Relaxed structures: ZnO

Hydrostatic pressure was applied to ZnO. The atoms and the lattice relaxed at each pressure.

ZnO (P63mc), at 5 GPa, relaxed in PBE (VASP):
{"group": "P6_3mc", "cell": {"a": 3.249, "c": 5.241}, "sites": [["O", "2b", "1/3", "2/3", 0.3797], ["Zn", "2b", "1/3", "2/3", 0.0006]]}

ZnO (P63mc), at 10 GPa, relaxed in PBE (VASP):
{"group": "P6_3mc", "cell": {"a": 3.216, "c": 5.185}, "sites": [["O", "2b", "1/3", "2/3", 0.3798], ["Zn", "2b", "1/3", "2/3", 0.0005]]}

ZnO (P63mc), at 20 GPa, relaxed in PBE (VASP):
{"group": "P6_3mc", "cell": {"a": 3.16, "c": 5.099}, "sites": [["O", "2b", "1/3", "2/3", 0.3796], ["Zn", "2b", "1/3", "2/3", 0.0007]]}
